Relaxed structures: CdZn3O4

In CdZn3O4, every O atom was replaced by S, Se or Te. Each began in the structure of CdZn3O4, and the atoms and the lattice relaxed within its symmetry.

CdZn3O4 (R3m), relaxed in PBE (VASP):
{"group": "R3m", "cell": {"a": 3.341, "c": 33.385}, "sites": [["Cd", "3a", 0, 0, 0.9982], ["O", "3a", 0, 0, 0.1857], ["O", "3a", 0, 0, 0.4401], ["O", "3a", 0, 0, 0.6952], ["O", "3a", 0, 0, 0.9313], ["Zn", "3a", 0, 0, 0.2455], ["Zn", "3a", 0, 0, 0.4998], ["Zn", "3a", 0, 0, 0.7542]]}

CdZn3S4 (R3m), relaxed in PBE (VASP):
{"group": "R3m", "cell": {"a": 3.927, "c": 38.83}, "sites": [["Cd", "3a", 0, 0, 0.0013], ["S", "3a", 0, 0, 0.067], ["S", "3a", 0, 0, 0.3071], ["S", "3a", 0, 0, 0.5607], ["S", "3a", 0, 0, 0.8139], ["Zn", "3a", 0, 0, 0.2467], ["Zn", "3a", 0, 0, 0.5], ["Zn", "3a", 0, 0, 0.7532]]}

CdZn3Se4 (R3m), relaxed in PBE (VASP):
{"group": "R3m", "cell": {"a": 4.132, "c": 40.777}, "sites": [["Cd", "3a", 0, 0, 0.9988], ["Se", "3a", 0, 0, 0.1862], ["Se", "3a", 0, 0, 0.4391], ["Se", "3a", 0, 0, 0.6924], ["Se", "3a", 0, 0, 0.9333], ["Zn", "3a", 0, 0, 0.2471], ["Zn", "3a", 0, 0, 0.5], ["Zn", "3a", 0, 0, 0.7531]]}

CdZn3Te4 (R3m), relaxed in PBE (VASP):
{"group": "R3m", "cell": {"a": 4.445, "c": 43.751}, "sites": [["Cd", "3a", 0, 0, 0.001], ["Te", "3a", 0, 0, 0.0661], ["Te", "3a", 0, 0, 0.3084], ["Te", "3a", 0, 0, 0.5611], ["Te", "3a", 0, 0, 0.8137], ["Zn", "3a", 0, 0, 0.2473], ["Zn", "3a", 0, 0, 0.4999], ["Zn", "3a", 0, 0, 0.7524]]}
